Relaxed structures: Zr3Au2In

In Zr3Au2In, every In atom was replaced by Ga or Cd. Each began in the structure of Zr3Au2In, and the atoms and the lattice relaxed within its symmetry.

Zr3Au2In (P4/mmm), relaxed in LDA (VASP):
{"group": "P4/mmm", "cell": {"a": 3.064, "c": 12.308}, "sites": [["Au", "2h", 0.5, 0.5, 0.1625], ["In", "1d", 0.5, 0.5, 0.5], ["Zr", "1a", 0, 0, 0], ["Zr", "2g", 0, 0, 0.322]]}

Zr3Au2In (P4/mmm), relaxed in OFR2 (VASP):
{"group": "P4/mmm", "cell": {"a": 3.112, "c": 12.33}, "sites": [["Au", "2h", 0.5, 0.5, 0.1617], ["In", "1d", 0.5, 0.5, 0.5], ["Zr", "1a", 0, 0, 0], ["Zr", "2g", 0, 0, 0.3207]]}

Zr3Au2In (P4/mmm), relaxed in r2SCAN+rVV10+SOC (our DFT code):
{"group": "P4/mmm", "cell": {"a": 3.117, "c": 12.36}, "sites": [["Au", "2h", 0.5, 0.5, 0.1614], ["In", "1d", 0.5, 0.5, 0.5], ["Zr", "1a", 0, 0, 0], ["Zr", "2g", 0, 0, 0.3202]]}

Zr3Au2In (P4/mmm), relaxed in HSE03+SOC (our DFT code):
{"group": "P4/mmm", "cell": {"a": 3.127, "c": 12.421}, "sites": [["Au", "2h", 0.5, 0.5, 0.1613], ["In", "1d", 0.5, 0.5, 0.5], ["Zr", "1a", 0, 0, 0], ["Zr", "2g", 0, 0, 0.3203]]}

Zr3Au2Ga (P4/mmm), relaxed in PBEsol (our DFT code):
{"group": "P4/mmm", "cell": {"a": 3.021, "c": 12.2}, "sites": [["Au", "2h", 0.5, 0.5, 0.1685], ["Ga", "1d", 0.5, 0.5, 0.5], ["Zr", "1a", 0, 0, 0], ["Zr", "2g", 0, 0, 0.3394]]}

Zr3Au2Ga (P4/mmm), relaxed in LDA (VASP):
{"group": "P4/mmm", "cell": {"a": 2.992, "c": 12.15}, "sites": [["Au", "2h", 0.5, 0.5, 0.1688], ["Ga", "1d", 0.5, 0.5, 0.5], ["Zr", "1a", 0, 0, 0], ["Zr", "2g", 0, 0, 0.3398]]}

Zr3Au2Ga (P4/mmm), relaxed in OFR2 (VASP):
{"group": "P4/mmm", "cell": {"a": 3.034, "c": 12.195}, "sites": [["Au", "2h", 0.5, 0.5, 0.1682], ["Ga", "1d", 0.5, 0.5, 0.5], ["Zr", "1a", 0, 0, 0], ["Zr", "2g", 0, 0, 0.3395]]}

Zr3Au2Ga (P4/mmm), relaxed in r2SCAN+rVV10+SOC (our DFT code):
{"group": "P4/mmm", "cell": {"a": 3.045, "c": 12.186}, "sites": [["Au", "2h", 0.5, 0.5, 0.1677], ["Ga", "1d", 0.5, 0.5, 0.5], ["Zr", "1a", 0, 0, 0], ["Zr", "2g", 0, 0, 0.3386]]}

Zr3Au2Ga (P4/mmm), relaxed in HSE06 (our DFT code):
{"group": "P4/mmm", "cell": {"a": 3.057, "c": 12.255}, "sites": [["Au", "2h", 0.5, 0.5, 0.1673], ["Ga", "1d", 0.5, 0.5, 0.5], ["Zr", "1a", 0, 0, 0], ["Zr", "2g", 0, 0, 0.3395]]}

Zr3Au2Ga (P4/mmm), relaxed in HSE03+SOC (our DFT code):
{"group": "P4/mmm", "cell": {"a": 3.058, "c": 12.232}, "sites": [["Au", "2h", 0.5, 0.5, 0.1671], ["Ga", "1d", 0.5, 0.5, 0.5], ["Zr", "1a", 0, 0, 0], ["Zr", "2g", 0, 0, 0.3385]]}

Zr3Au2Cd (P4/mmm), relaxed in PBEsol (our DFT code):
{"group": "P4/mmm", "cell": {"a": 3.016, "c": 12.803}, "sites": [["Au", "2h", 0.5, 0.5, 0.1621], ["Cd", "1d", 0.5, 0.5, 0.5], ["Zr", "1a", 0, 0, 0], ["Zr", "2g", 0, 0, 0.322]]}

Zr3Au2Cd (P4/mmm), relaxed in LDA (VASP):
{"group": "P4/mmm", "cell": {"a": 2.986, "c": 12.748}, "sites": [["Au", "2h", 0.5, 0.5, 0.1623], ["Cd", "1d", 0.5, 0.5, 0.5], ["Zr", "1a", 0, 0, 0], ["Zr", "2g", 0, 0, 0.3226]]}

Zr3Au2Cd (P4/mmm), relaxed in OFR2 (VASP):
{"group": "P4/mmm", "cell": {"a": 3.032, "c": 12.796}, "sites": [["Au", "2h", 0.5, 0.5, 0.1618], ["Cd", "1d", 0.5, 0.5, 0.5], ["Zr", "1a", 0, 0, 0], ["Zr", "2g", 0, 0, 0.3215]]}

Zr3Au2Cd (P4/mmm), relaxed in r2SCAN+rVV10+SOC (our DFT code):
{"group": "P4/mmm", "cell": {"a": 3.052, "c": 12.725}, "sites": [["Au", "2h", 0.5, 0.5, 0.1617], ["Cd", "1d", 0.5, 0.5, 0.5], ["Zr", "1a", 0, 0, 0], ["Zr", "2g", 0, 0, 0.3209]]}

Zr3Au2Cd (P4/mmm), relaxed in HSE06 (our DFT code):
{"group": "P4/mmm", "cell": {"a": 3.072, "c": 12.771}, "sites": [["Au", "2h", 0.5, 0.5, 0.1621], ["Cd", "1d", 0.5, 0.5, 0.5], ["Zr", "1a", 0, 0, 0], ["Zr", "2g", 0, 0, 0.321]]}

Zr3Au2Cd (P4/mmm), relaxed in HSE03+SOC (our DFT code):
{"group": "P4/mmm", "cell": {"a": 3.075, "c": 12.73}, "sites": [["Au", "2h", 0.5, 0.5, 0.1617], ["Cd", "1d", 0.5, 0.5, 0.5], ["Zr", "1a", 0, 0, 0], ["Zr", "2g", 0, 0, 0.3201]]}

Zr3Au2Cd (P4/mmm), held on the lattice of Zr3Au2In, relaxed in r2SCAN (our DFT code):
{"group": "P4/mmm", "cell": {"a": 3.141, "c": 12.378}, "sites": [["Au", "2h", 0.5, 0.5, 0.1623], ["Cd", "1d", 0.5, 0.5, 0.5], ["Zr", "1a", 0, 0, 0], ["Zr", "2g", 0, 0, 0.3216]]}

Zr3Au2Cd (P4/mmm), held on the lattice of Zr3Au2In, relaxed in PBEsol (our DFT code):
{"group": "P4/mmm", "cell": {"a": 3.102, "c": 12.303}, "sites": [["Au", "2h", 0.5, 0.5, 0.1624], ["Cd", "1d", 0.5, 0.5, 0.5], ["Zr", "1a", 0, 0, 0], ["Zr", "2g", 0, 0, 0.3219]]}

Zr3Au2Cd (P4/mmm), held on the lattice of Zr3Au2In, relaxed in LDA (VASP):
{"group": "P4/mmm", "cell": {"a": 3.063, "c": 12.314}, "sites": [["Au", "2h", 0.5, 0.5, 0.1626], ["Cd", "1d", 0.5, 0.5, 0.5], ["Zr", "1a", 0, 0, 0], ["Zr", "2g", 0, 0, 0.3227]]}

Zr3Au2Cd (P4/mmm), held on the lattice of Zr3Au2In, relaxed in OFR2 (VASP):
{"group": "P4/mmm", "cell": {"a": 3.112, "c": 12.33}, "sites": [["Au", "2h", 0.5, 0.5, 0.1622], ["Cd", "1d", 0.5, 0.5, 0.5], ["Zr", "1a", 0, 0, 0], ["Zr", "2g", 0, 0, 0.3216]]}

Zr3Au2Cd (P4/mmm), held on the lattice of Zr3Au2In, relaxed in r2SCAN+rVV10+SOC (our DFT code):
{"group": "P4/mmm", "cell": {"a": 3.117, "c": 12.36}, "sites": [["Au", "2h", 0.5, 0.5, 0.162], ["Cd", "1d", 0.5, 0.5, 0.5], ["Zr", "1a", 0, 0, 0], ["Zr", "2g", 0, 0, 0.321]]}

Zr3Au2Cd (P4/mmm), held on the lattice of Zr3Au2In, relaxed in HSE06 (our DFT code):
{"group": "P4/mmm", "cell": {"a": 3.133, "c": 12.403}, "sites": [["Au", "2h", 0.5, 0.5, 0.1623], ["Cd", "1d", 0.5, 0.5, 0.5], ["Zr", "1a", 0, 0, 0], ["Zr", "2g", 0, 0, 0.3207]]}

Zr3Au2Cd (P4/mmm), held on the lattice of Zr3Au2In, relaxed in HSE03+SOC (our DFT code):
{"group": "P4/mmm", "cell": {"a": 3.128, "c": 12.414}, "sites": [["Au", "2h", 0.5, 0.5, 0.1619], ["Cd", "1d", 0.5, 0.5, 0.5], ["Zr", "1a", 0, 0, 0], ["Zr", "2g", 0, 0, 0.3199]]}
